Relaxed structures: AuAl

The amount of Ga in AuAl was varied, by putting it in place of one Au atom in cells of 32, 16 and 8 atoms. In each cell the atoms and the lattice relaxed.

Ga substituting for Au in AuAl (Pnma), 6.25% Ga, relaxed in r2SCAN (doubtful: the cells may differ in a second way, such as a distortion that only some of them made, so their differences needn't come from the stated change):
32
Lattice="-6.3769 0 -6.6732 6.2116 0 -6.1759 -0.0827 -6.7906 -6.4246" pbc="T T T"
Al 0.03 -6.035 -18.179
Au -1.36 -5.853 -15.968
Al 2.465 -5.922 -14.787
Al -0.532 -4.244 -13.923
Au -2.155 -5.981 -12.949
Au -2.155 -2.507 -12.949
Au 1.786 -4.244 -12.778
Au 4.154 -5.967 -12.726
Al 0.157 -5.944 -11.673
Al 0.157 -2.545 -11.673
Al -2.695 -4.244 -10.92
Al -2.751 -0.823 -10.869
Al 3.491 -4.244 -10.697
Ga -5.3 -4.244 -10.102
Au 1.087 -4.244 -9.732
Au 1.1 -0.816 -9.723
Au -1.31 -5.932 -9.522
Au -1.31 -2.557 -9.522
Au 5.017 -2.635 -9.295
Al -3.747 -2.566 -8.611
Al 2.527 -5.918 -8.359
Al 2.527 -2.571 -8.359
Al -0.39 -4.244 -7.563
Al -0.407 -0.82 -7.614
Au -2.058 -2.521 -6.55
Au -4.413 -0.863 -6.566
Au 1.881 -0.834 -6.318
Au 1.85 -4.244 -6.188
Al 0.195 -2.454 -5.33
Al -2.669 -0.875 -4.445
Au 1.183 -0.881 -3.298
Al -0.324 -0.877 -1.189

Ga substituting for Au in AuAl (Pnma), 6.25% Ga, relaxed in PBEsol (doubtful: the cells may differ in a second way, such as a distortion that only some of them made, so their differences needn't come from the stated change):
32
Lattice="-6.3682 0 -6.6973 6.1796 0 -6.1758 -0.0943 -6.7132 -6.4366" pbc="T T T"
Al -0.028 -5.964 -18.206
Au -1.383 -5.776 -15.973
Al 2.417 -5.866 -14.804
Al -0.541 -4.196 -13.95
Au -2.181 -5.921 -12.978
Au -2.181 -2.471 -12.978
Au 1.766 -4.196 -12.8
Au 4.106 -5.904 -12.744
Al 0.116 -5.872 -11.688
Al 0.116 -2.519 -11.688
Al -2.677 -4.196 -10.962
Al -2.75 -0.812 -10.895
Al 3.467 -4.196 -10.721
Ga -5.282 -4.196 -10.141
Au 1.061 -4.196 -9.767
Au 1.069 -0.803 -9.779
Au -1.318 -5.863 -9.512
Au -1.318 -2.529 -9.512
Au 4.986 -2.616 -9.276
Al -3.762 -2.525 -8.628
Al 2.489 -5.855 -8.363
Al 2.489 -2.536 -8.363
Al -0.387 -4.196 -7.578
Al -0.394 -0.808 -7.64
Au -2.074 -2.487 -6.568
Au -4.406 -0.852 -6.583
Au 1.868 -0.827 -6.323
Au 1.843 -4.196 -6.197
Al 0.16 -2.428 -5.333
Al -2.656 -0.866 -4.458
Au 1.163 -0.875 -3.343
Al -0.3 -0.871 -1.204

Ga substituting for Au in AuAl (Pnma), 6.25% Ga, relaxed in HSE06 (doubtful: the cells may differ in a second way, such as a distortion that only some of them made, so their differences needn't come from the stated change):
32
Lattice="-6.4254 0 -6.7233 6.2267 0 -6.1917 -0.0993 -6.7138 -6.4575" pbc="T T T"
Al -0.054 -5.966 -18.275
Au -1.405 -5.781 -16.036
Al 2.44 -5.869 -14.853
Al -0.543 -4.196 -13.987
Au -2.202 -5.919 -13.04
Au -2.202 -2.473 -13.04
Au 4.134 -5.906 -12.797
Au 1.771 -4.196 -12.824
Al 0.102 -5.875 -11.733
Al 0.102 -2.517 -11.733
Al -2.714 -4.196 -10.994
Al -2.791 -0.814 -10.928
Al 3.481 -4.196 -10.741
Ga -5.34 -4.196 -10.177
Au 1.063 -4.196 -9.79
Au 1.07 -0.8 -9.797
Au -1.335 -5.862 -9.554
Au -1.335 -2.53 -9.554
Au 5.02 -2.611 -9.312
Al -3.787 -2.523 -8.661
Al 2.512 -5.857 -8.397
Al 2.512 -2.535 -8.397
Al -0.394 -0.81 -7.657
Al -0.387 -4.196 -7.6
Au -2.093 -2.487 -6.605
Au -4.449 -0.846 -6.588
Au 1.877 -0.832 -6.322
Au 1.851 -4.196 -6.201
Al 0.145 -2.427 -5.36
Al -2.691 -0.864 -4.47
Au 1.17 -0.879 -3.339
Al -0.295 -0.868 -1.2

Ga substituting for Au in AuAl (Pnma), 12.5% Ga, relaxed in r2SCAN (doubtful: the cells may differ in a second way, such as a distortion that only some of them made, so their differences needn't come from the stated change):
16
Lattice="0 6.8162 0 -0.0789 -3.4081 -6.4633 -6.257 3.4081 -0.2526" pbc="T T T"
Au -4.418 2.556 -6.447
Al -6.052 0.757 -5.6
Al -6.052 4.355 -5.6
Al -2.717 -0.852 -4.539
Al -2.546 2.556 -4.454
Ga -5.131 2.556 -3.684
Au -5.107 5.964 -3.558
Au -1.171 0.75 -3.135
Au -1.171 4.362 -3.135
Al -3.635 4.311 -2.186
Al -3.635 7.617 -2.186
Al -0.312 2.556 -1.153
Al -0.38 5.964 -1.132
Au -4.31 2.556 -0.247
Au -1.985 4.241 -0.102
Au -1.985 7.687 -0.102

Ga substituting for Au in AuAl (Pnma), 12.5% Ga, relaxed in PBEsol (doubtful: the cells may differ in a second way, such as a distortion that only some of them made, so their differences needn't come from the stated change):
16
Lattice="0 6.7366 0 -0.104 -3.3683 -6.4763 -6.2377 3.3683 -0.2777" pbc="T T T"
Au -4.423 2.526 -6.476
Al -6.085 0.757 -5.627
Al -6.085 4.296 -5.627
Al -2.708 -0.842 -4.569
Al -2.524 2.526 -4.483
Ga -5.11 2.526 -3.732
Au -5.115 5.895 -3.63
Au -1.181 0.731 -3.112
Au -1.181 4.321 -3.112
Al -3.658 4.268 -2.194
Al -3.658 7.521 -2.194
Al -0.293 2.526 -1.173
Al -0.343 5.895 -1.138
Au -4.289 2.526 -0.243
Au -1.988 4.196 -0.123
Au -1.988 7.593 -0.123

Ga substituting for Au in AuAl (Pnma), 12.5% Ga, relaxed in HSE06 (doubtful: the cells may differ in a second way, such as a distortion that only some of them made, so their differences needn't come from the stated change):
16
Lattice="0 6.6818 0 -0.1059 -3.3409 -6.5273 -6.3019 3.3409 -0.2807" pbc="T T T"
Au -4.468 2.506 -6.503
Al -6.173 0.756 -5.681
Al -6.173 4.256 -5.681
Al -2.75 -0.835 -4.596
Al -2.564 2.506 -4.514
Ga -5.168 2.506 -3.764
Au -5.163 5.847 -3.649
Au -1.196 0.724 -3.146
Au -1.196 4.287 -3.146
Al -3.684 4.22 -2.216
Al -3.684 7.473 -2.216
Al -0.264 2.506 -1.175
Al -0.328 5.847 -1.143
Au -4.343 2.506 -0.21
Au -2 4.157 -0.148
Au -2 7.536 -0.148

Ga substituting for Au in AuAl (Pnma), 25% Ga, relaxed in r2SCAN (doubtful: the cells may differ in a second way, such as a distortion that only some of them made, so their differences needn't come from the stated change):
8
Lattice="0 3.4566 0 0.2049 0 6.4787 6.1923 0 0.3807" pbc="T T T"
Au 1.901 2.592 0.239
Al 0.234 0.864 1.084
Al 3.775 2.592 2.297
Ga 1.258 2.592 3.078
Au 5.218 0.864 3.722
Al 2.712 0.864 4.63
Al 6.078 2.592 5.707
Au 4.414 0.864 6.681

Ga substituting for Au in AuAl (Pnma), 25% Ga, relaxed in PBEsol (doubtful: the cells may differ in a second way, such as a distortion that only some of them made, so their differences needn't come from the stated change):
8
Lattice="0 3.4229 0 0.2272 0 6.4757 6.1848 0 0.4021" pbc="T T T"
Au 1.902 2.567 0.249
Al 0.209 0.856 1.094
Al 3.808 2.567 2.299
Ga 1.276 2.567 3.05
Au 5.225 0.856 3.773
Al 2.704 0.856 4.642
Al 6.108 2.567 5.716
Au 4.417 0.856 6.688

Ga substituting for Au in AuAl (Pnma), 25% Ga, relaxed in r2SCAN+SOC (doubtful: the cells may differ in a second way, such as a distortion that only some of them made, so their differences needn't come from the stated change):
8
Lattice="0 3.4946 0 0.2175 0 6.4453 6.1267 0 0.3929" pbc="T T T"
Au 1.882 2.621 0.252
Al 0.236 0.874 1.069
Al 3.764 2.621 2.295
Ga 1.249 2.621 3.053
Au 5.182 0.874 3.719
Al 2.679 0.874 4.619
Al 6.012 2.621 5.695
Au 4.373 0.874 6.651

Ga substituting for Au in AuAl (Pnma), 25% Ga, relaxed in HSE06 (doubtful: the cells may differ in a second way, such as a distortion that only some of them made, so their differences needn't come from the stated change):
8
Lattice="0 3.4299 0 0.2245 0 6.5122 6.2162 0 0.4006" pbc="T T T"
Au 1.912 2.572 0.279
Al 0.199 0.857 1.089
Al 3.817 2.572 2.31
Ga 1.273 2.572 3.074
Au 5.251 0.857 3.776
Al 2.72 0.857 4.667
Al 6.148 2.572 5.758
Au 4.441 0.857 6.698
